Relaxed structures: CrPt2Pd

In CrPt2Pd, one Cr atom in 8 was replaced by Mn, Co or Ni. All runs used one cell of 32 atoms, in which the atoms and the lattice relaxed.

Mn substituting for Cr in CrPt2Pd (P4/mmm), 1 in 8, spin-polarized, relaxed in r2SCAN:
{"group": "I4/mmm", "cell": {"a": 7.794, "c": 15.542}, "sites": [["Cr", "2b", 0, 0, 0.5], ["Cr", "4c", 0, 0.5, 0], ["Cr", "4d", 0, 0.5, 0.25], ["Cr", "4e", 0, 0, 0.25], ["Mn", "2a", 0, 0, 0], ["Pd", "8f", 0.25, 0.25, 0.25], ["Pd", "8h", 0.2489, 0.2489, 0], ["Pt", "16n", 0, 0.2498, 0.3752], ["Pt", "16n", 0, 0.251, 0.126]]}

Mn substituting for Cr in CrPt2Pd (P4/mmm), 1 in 8, spin-polarized, relaxed in PBEsol:
{"group": "I4/mmm", "cell": {"a": 7.71, "c": 15.372}, "sites": [["Cr", "2b", 0, 0, 0.5], ["Cr", "4c", 0, 0.5, 0], ["Cr", "4d", 0, 0.5, 0.25], ["Cr", "4e", 0, 0, 0.2497], ["Mn", "2a", 0, 0, 0], ["Pd", "8f", 0.25, 0.25, 0.25], ["Pd", "8h", 0.249, 0.249, 0.5], ["Pt", "16n", 0, 0.2501, 0.3747], ["Pt", "16n", 0, 0.2509, 0.1256]]}

Co substituting for Cr in CrPt2Pd (P4/mmm), 1 in 8, spin-polarized, relaxed in r2SCAN:
{"group": "I4/mmm", "cell": {"a": 7.786, "c": 15.528}, "sites": [["Co", "2a", 0, 0, 0], ["Cr", "2b", 0, 0, 0.5], ["Cr", "4c", 0, 0.5, 0], ["Cr", "4d", 0, 0.5, 0.25], ["Cr", "4e", 0, 0, 0.2507], ["Pd", "8f", 0.25, 0.25, 0.25], ["Pd", "8h", 0.2452, 0.2452, 0], ["Pt", "16n", 0, 0.2497, 0.376], ["Pt", "16n", 0, 0.2498, 0.1259]]}

Co substituting for Cr in CrPt2Pd (P4/mmm), 1 in 8, spin-polarized, relaxed in PBEsol:
{"group": "I4/mmm", "cell": {"a": 7.705, "c": 15.359}, "sites": [["Co", "2a", 0, 0, 0], ["Cr", "2b", 0, 0, 0.5], ["Cr", "4c", 0, 0.5, 0], ["Cr", "4d", 0, 0.5, 0.25], ["Cr", "4e", 0, 0, 0.2504], ["Pd", "8f", 0.25, 0.25, 0.25], ["Pd", "8h", 0.2481, 0.2481, 0], ["Pt", "16n", 0, 0.25, 0.1254], ["Pt", "16n", 0, 0.2502, 0.3751]]}

Ni substituting for Cr in CrPt2Pd (P4/mmm), 1 in 8, spin-polarized, relaxed in r2SCAN:
{"group": "I4/mmm", "cell": {"a": 7.787, "c": 15.508}, "sites": [["Cr", "2b", 0, 0, 0.5], ["Cr", "4c", 0, 0.5, 0], ["Cr", "4d", 0, 0.5, 0.25], ["Cr", "4e", 0, 0, 0.2507], ["Ni", "2a", 0, 0, 0], ["Pd", "8f", 0.25, 0.25, 0.25], ["Pd", "8h", 0.2473, 0.2473, 0], ["Pt", "16n", 0, 0.2484, 0.1251], ["Pt", "16n", 0, 0.2505, 0.3756]]}

Ni substituting for Cr in CrPt2Pd (P4/mmm), 1 in 8, spin-polarized, relaxed in PBEsol (doubtful):
{"group": "I4/mmm", "cell": {"a": 7.693, "c": 15.36}, "sites": [["Cr", "2b", 0, 0, 0.5], ["Cr", "4c", 0, 0.5, 0], ["Cr", "4d", 0, 0.5, 0.25], ["Cr", "4e", 0, 0, 0.25], ["Ni", "2a", 0, 0, 0], ["Pd", "8f", 0.25, 0.25, 0.25], ["Pd", "8h", 0.2498, 0.2498, 0], ["Pt", "16n", 0, 0.2502, 0.3751], ["Pt", "16n", 0, 0.2502, 0.1253]]}
